Relaxed structures: Mo2Al3

Biaxial strain was applied to Mo2Al3 in the (001) plane. Positive strain is tensile. The atoms and the rest of the lattice relaxed, so that the only stress is the imposed one.

Mo2Al3 (I4/mmm), relaxed in OFR2 (VASP):
{"group": "I4/mmm", "cell": {"a": 3.314, "c": 13.762}, "sites": [["Al", "2a", 0, 0, 0], ["Al", "4e", 0, 0, 0.1961], ["Mo", "4e", 0, 0, 0.4074]]}

Mo2Al3 (I4/mmm), relaxed in HISS (our DFT code):
{"group": "I4/mmm", "cell": {"a": 3.321, "c": 13.671}, "sites": [["Al", "2a", 0, 0, 0], ["Al", "4e", 0, 0, 0.1943], ["Mo", "4e", 0, 0, 0.4097]]}

Mo2Al3 (I4/mmm), -2.4% biaxial strain in the (001) plane, relaxed in r2SCAN (our DFT code):
{"group": "I4/mmm", "cell": {"a": 3.247, "c": 14.106}, "sites": [["Al", "2a", 0, 0, 0], ["Al", "4e", 0, 0, 0.1954], ["Mo", "4e", 0, 0, 0.4072]]}

Mo2Al3 (I4/mmm), -2.4% biaxial strain in the (001) plane, relaxed in PBEsol (VASP):
{"group": "I4/mmm", "cell": {"a": 3.229, "c": 14.168}, "sites": [["Al", "2a", 0, 0, 0], ["Al", "4e", 0, 0, 0.1952], ["Mo", "4e", 0, 0, 0.4067]]}

Mo2Al3 (I4/mmm), -2.4% biaxial strain in the (001) plane, relaxed in OFR2 (VASP):
{"group": "I4/mmm", "cell": {"a": 3.234, "c": 14.096}, "sites": [["Al", "2a", 0, 0, 0], ["Al", "4e", 0, 0, 0.1954], ["Mo", "4e", 0, 0, 0.4067]]}

Mo2Al3 (I4/mmm), -2.4% biaxial strain in the (001) plane, relaxed in HSE06 (our DFT code):
{"group": "I4/mmm", "cell": {"a": 3.254, "c": 13.947}, "sites": [["Al", "2a", 0, 0, 0], ["Al", "4e", 0, 0, 0.1938], ["Mo", "4e", 0, 0, 0.4099]]}

Mo2Al3 (I4/mmm), -2.4% biaxial strain in the (001) plane, relaxed in HISS (our DFT code):
{"group": "I4/mmm", "cell": {"a": 3.242, "c": 13.903}, "sites": [["Al", "2a", 0, 0, 0], ["Al", "4e", 0, 0, 0.1934], ["Mo", "4e", 0, 0, 0.4103]]}

Mo2Al3 (I4/mmm), -1.2% biaxial strain in the (001) plane, relaxed in r2SCAN (our DFT code):
{"group": "I4/mmm", "cell": {"a": 3.287, "c": 13.936}, "sites": [["Al", "2a", 0, 0, 0], ["Al", "4e", 0, 0, 0.1956], ["Mo", "4e", 0, 0, 0.4078]]}

Mo2Al3 (I4/mmm), -1.2% biaxial strain in the (001) plane, relaxed in PBEsol (VASP):
{"group": "I4/mmm", "cell": {"a": 3.269, "c": 13.976}, "sites": [["Al", "2a", 0, 0, 0], ["Al", "4e", 0, 0, 0.1954], ["Mo", "4e", 0, 0, 0.4073]]}

Mo2Al3 (I4/mmm), -1.2% biaxial strain in the (001) plane, relaxed in OFR2 (VASP):
{"group": "I4/mmm", "cell": {"a": 3.274, "c": 13.908}, "sites": [["Al", "2a", 0, 0, 0], ["Al", "4e", 0, 0, 0.1957], ["Mo", "4e", 0, 0, 0.4073]]}

Mo2Al3 (I4/mmm), -1.2% biaxial strain in the (001) plane, relaxed in HSE06 (our DFT code):
{"group": "I4/mmm", "cell": {"a": 3.294, "c": 13.81}, "sites": [["Al", "2a", 0, 0, 0], ["Al", "4e", 0, 0, 0.1943], ["Mo", "4e", 0, 0, 0.4096]]}

Mo2Al3 (I4/mmm), -1.2% biaxial strain in the (001) plane, relaxed in HISS (our DFT code):
{"group": "I4/mmm", "cell": {"a": 3.282, "c": 13.782}, "sites": [["Al", "2a", 0, 0, 0], ["Al", "4e", 0, 0, 0.1939], ["Mo", "4e", 0, 0, 0.41]]}

Mo2Al3 (I4/mmm), +1.2% biaxial strain in the (001) plane, relaxed in r2SCAN (our DFT code):
{"group": "I4/mmm", "cell": {"a": 3.367, "c": 13.659}, "sites": [["Al", "2a", 0, 0, 0], ["Al", "4e", 0, 0, 0.1961], ["Mo", "4e", 0, 0, 0.4079]]}

Mo2Al3 (I4/mmm), +1.2% biaxial strain in the (001) plane, relaxed in PBEsol (VASP):
{"group": "I4/mmm", "cell": {"a": 3.349, "c": 13.679}, "sites": [["Al", "2a", 0, 0, 0], ["Al", "4e", 0, 0, 0.1961], ["Mo", "4e", 0, 0, 0.4074]]}

Mo2Al3 (I4/mmm), +1.2% biaxial strain in the (001) plane, relaxed in OFR2 (VASP):
{"group": "I4/mmm", "cell": {"a": 3.353, "c": 13.62}, "sites": [["Al", "2a", 0, 0, 0], ["Al", "4e", 0, 0, 0.1963], ["Mo", "4e", 0, 0, 0.4074]]}

Mo2Al3 (I4/mmm), +1.2% biaxial strain in the (001) plane, relaxed in HSE06 (our DFT code):
{"group": "I4/mmm", "cell": {"a": 3.374, "c": 13.591}, "sites": [["Al", "2a", 0, 0, 0], ["Al", "4e", 0, 0, 0.1951], ["Mo", "4e", 0, 0, 0.409]]}

Mo2Al3 (I4/mmm), +1.2% biaxial strain in the (001) plane, relaxed in HISS (our DFT code):
{"group": "I4/mmm", "cell": {"a": 3.361, "c": 13.571}, "sites": [["Al", "2a", 0, 0, 0], ["Al", "4e", 0, 0, 0.1946], ["Mo", "4e", 0, 0, 0.4094]]}

Mo2Al3 (I4/mmm), +2.4% biaxial strain in the (001) plane, relaxed in r2SCAN (our DFT code):
{"group": "I4/mmm", "cell": {"a": 3.407, "c": 13.55}, "sites": [["Al", "2a", 0, 0, 0], ["Al", "4e", 0, 0, 0.1963], ["Mo", "4e", 0, 0, 0.4078]]}

Mo2Al3 (I4/mmm), +2.4% biaxial strain in the (001) plane, relaxed in PBEsol (VASP):
{"group": "I4/mmm", "cell": {"a": 3.388, "c": 13.544}, "sites": [["Al", "2a", 0, 0, 0], ["Al", "4e", 0, 0, 0.1963], ["Mo", "4e", 0, 0, 0.4073]]}

Mo2Al3 (I4/mmm), +2.4% biaxial strain in the (001) plane, relaxed in OFR2 (VASP):
{"group": "I4/mmm", "cell": {"a": 3.393, "c": 13.497}, "sites": [["Al", "2a", 0, 0, 0], ["Al", "4e", 0, 0, 0.1965], ["Mo", "4e", 0, 0, 0.4073]]}

Mo2Al3 (I4/mmm), +2.4% biaxial strain in the (001) plane, relaxed in HSE06 (our DFT code):
{"group": "I4/mmm", "cell": {"a": 3.414, "c": 13.499}, "sites": [["Al", "2a", 0, 0, 0], ["Al", "4e", 0, 0, 0.1953], ["Mo", "4e", 0, 0, 0.4088]]}

Mo2Al3 (I4/mmm), +2.4% biaxial strain in the (001) plane, relaxed in HISS (our DFT code):
{"group": "I4/mmm", "cell": {"a": 3.401, "c": 13.482}, "sites": [["Al", "2a", 0, 0, 0], ["Al", "4e", 0, 0, 0.1949], ["Mo", "4e", 0, 0, 0.4091]]}

Mo2Al3 (I4/mmm), +2.4% biaxial strain in the (001) plane, other dimensions held, relaxed in r2SCAN (our DFT code):
{"group": "I4/mmm", "cell": {"a": 3.407, "c": 13.795}, "sites": [["Al", "2a", 0, 0, 0], ["Al", "4e", 0, 0, 0.1954], ["Mo", "4e", 0, 0, 0.4088]]}

Mo2Al3 (I4/mmm), +2.4% biaxial strain in the (001) plane, other dimensions held, relaxed in PBEsol (VASP):
{"group": "I4/mmm", "cell": {"a": 3.388, "c": 13.818}, "sites": [["Al", "2a", 0, 0, 0], ["Al", "4e", 0, 0, 0.1954], ["Mo", "4e", 0, 0, 0.4084]]}

Mo2Al3 (I4/mmm), +2.4% biaxial strain in the (001) plane, other dimensions held, relaxed in OFR2 (VASP):
{"group": "I4/mmm", "cell": {"a": 3.393, "c": 13.761}, "sites": [["Al", "2a", 0, 0, 0], ["Al", "4e", 0, 0, 0.1956], ["Mo", "4e", 0, 0, 0.4083]]}

Mo2Al3 (I4/mmm), +2.4% biaxial strain in the (001) plane, other dimensions held, relaxed in HSE06 (our DFT code):
{"group": "I4/mmm", "cell": {"a": 3.414, "c": 13.696}, "sites": [["Al", "2a", 0, 0, 0], ["Al", "4e", 0, 0, 0.1945], ["Mo", "4e", 0, 0, 0.4096]]}

Mo2Al3 (I4/mmm), +2.4% biaxial strain in the (001) plane, other dimensions held, relaxed in HISS (our DFT code):
{"group": "I4/mmm", "cell": {"a": 3.401, "c": 13.67}, "sites": [["Al", "2a", 0, 0, 0], ["Al", "4e", 0, 0, 0.194], ["Mo", "4e", 0, 0, 0.4099]]}
